Relaxed structures: TiSSe

Sheets with different numbers of (0001) layers were taken from layered TiSSe, stacked as in the bulk. Each sheet stands free in vacuum, and its atoms and in-plane lattice relaxed.

TiSSe (P3m1), relaxed in LDA (CP2K):
{"group": "P3m1", "cell": {"a": 3.382, "c": 17.059}, "sites": [["S", "1b", "1/3", "2/3", 0.7572], ["S", "1c", "2/3", "1/3", 0.2458], ["S", "1c", "2/3", "1/3", 0.913], ["Se", "1b", "1/3", "2/3", 0.0859], ["Se", "1b", "1/3", "2/3", 0.4188], ["Se", "1c", "2/3", "1/3", 0.5843], ["Ti", "1a", 0, 0, 0.3249], ["Ti", "1a", 0, 0, 0.6782], ["Ti", "1a", 0, 0, 0.9919]]}

A sheet of TiSSe (P3m1), 1 layer, relaxed in LDA (CP2K):
3
Lattice="3.3763 0 0 -1.6881 2.9239 0 0 0 15.9828" pbc="T T F"
S 0 1.949 6.518
Ti 0 0 7.855
Se 1.688 0.975 9.474

A sheet of TiSSe (P3m1), 2 layers, relaxed in PBE+D3(BJ) (VASP):
6
Lattice="3.4255 0 0 -1.7128 2.9666 0 0 0 21.7636" pbc="T T F"
S 0 1.978 6.454
Ti 0 0 7.817
Se 1.713 0.989 9.44
Se 0 1.978 12.325
Ti 0 0 13.948
S 1.713 0.989 15.311

A sheet of TiSSe (P3m1), 2 layers, relaxed in LDA (CP2K):
6
Lattice="3.3838 0 0 -1.6919 2.9304 0 0 0 21.7636" pbc="T T F"
S 0 1.954 6.483
Ti 0 0 7.824
Se 1.692 0.977 9.432
Se 0 1.954 12.334
Ti 0 0 13.941
S 1.692 0.977 15.282

A sheet of TiSSe (P3m1), 4 layers, relaxed in PBE+D3(BJ) (VASP):
12
Lattice="3.4178 0 0 -1.7089 2.9599 0 0 0 33.1482" pbc="T T F"
S 0 1.973 6.414
Ti 0 0 7.781
Se 1.709 0.987 9.406
Se 0 1.973 12.273
Ti 0 0 13.898
S 1.709 0.987 15.259
S 0 1.973 17.967
Ti 0 0 19.326
Se 1.709 0.987 20.951
S 0 1.973 23.733
Ti 0 0 25.089
Se 1.709 0.987 26.729

A sheet of TiSSe (P3m1), 4 layers, relaxed in LDA (CP2K):
12
Lattice="3.3773 0 0 -1.6886 2.9248 0 0 0 33.1482" pbc="T T F"
S 0 1.95 6.484
Ti 0 0 7.828
Se 1.689 0.975 9.438
Se 0 1.95 12.333
Ti 0 0 13.941
S 1.689 0.975 15.29
S 0 1.95 17.959
Ti 0 0 19.306
Se 1.689 0.975 20.915
S 0 1.95 23.677
Ti 0 0 25.019
Se 1.689 0.975 26.636
